Relaxed structures: Zn3SeTe2

In Zn3SeTe2, every Zn atom was replaced by Mg, Cd or Hg. Each began in the structure of Zn3SeTe2, and the atoms and the lattice relaxed within its symmetry.

Zn3SeTe2 (C222), relaxed in r2SCAN (VASP):
{"group": "C222", "cell": {"a": 4.249, "b": 7.174, "c": 9.495}, "sites": [["Se", "2b", 0, 0.5, 0], ["Te", "4k", 0.25, 0.25, 0.674], ["Zn", "2c", 0, 0.5, 0.5], ["Zn", "4k", 0.25, 0.25, 0.1539]]}

Zn3SeTe2 (C222), relaxed in PBE (GPAW):
{"group": "C222", "cell": {"a": 4.295, "b": 7.243, "c": 9.524}, "sites": [["Se", "2b", 0, 0.5, 0], ["Te", "4k", 0.25, 0.25, 0.674], ["Zn", "2c", 0, 0.5, 0.5], ["Zn", "4k", 0.25, 0.25, 0.1543]]}

Mg3SeTe2 (C222), relaxed in PBE (GPAW):
{"group": "C222", "cell": {"a": 4.426, "b": 7.384, "c": 10.305}, "sites": [["Mg", "2c", 0, 0.5, 0.5], ["Mg", "4k", 0.25, 0.25, 0.1536], ["Se", "2b", 0, 0.5, 0], ["Te", "4k", 0.25, 0.25, 0.6752]]}

Cd3SeTe2 (C222), relaxed in r2SCAN (VASP):
{"group": "C222", "cell": {"a": 4.527, "b": 7.612, "c": 10.266}, "sites": [["Cd", "2c", 0, 0.5, 0.5], ["Cd", "4k", 0.25, 0.25, 0.1547], ["Se", "2b", 0, 0.5, 0], ["Te", "4k", 0.25, 0.25, 0.6746]]}

Cd3SeTe2 (C222), relaxed in PBE (GPAW):
{"group": "C222", "cell": {"a": 4.574, "b": 7.681, "c": 10.247}, "sites": [["Cd", "2c", 0, 0.5, 0.5], ["Cd", "4k", 0.25, 0.25, 0.1551], ["Se", "2b", 0, 0.5, 0], ["Te", "4k", 0.25, 0.25, 0.6745]]}

Hg3SeTe2 (C222), unstable to distortion according to a learned potential, relaxed in r2SCAN (VASP):
{"group": "C222", "cell": {"a": 4.583, "b": 7.714, "c": 10.183}, "sites": [["Hg", "2c", 0, 0.5, 0.5], ["Hg", "4k", 0.25, 0.25, 0.1556], ["Se", "2b", 0, 0.5, 0], ["Te", "4k", 0.25, 0.25, 0.6745]]}

Hg3SeTe2 (C222), unstable to distortion according to a learned potential, relaxed in PBE (GPAW):
{"group": "C222", "cell": {"a": 4.647, "b": 7.811, "c": 10.226}, "sites": [["Hg", "2c", 0, 0.5, 0.5], ["Hg", "4k", 0.25, 0.25, 0.156], ["Se", "2b", 0, 0.5, 0], ["Te", "4k", 0.25, 0.25, 0.6743]]}
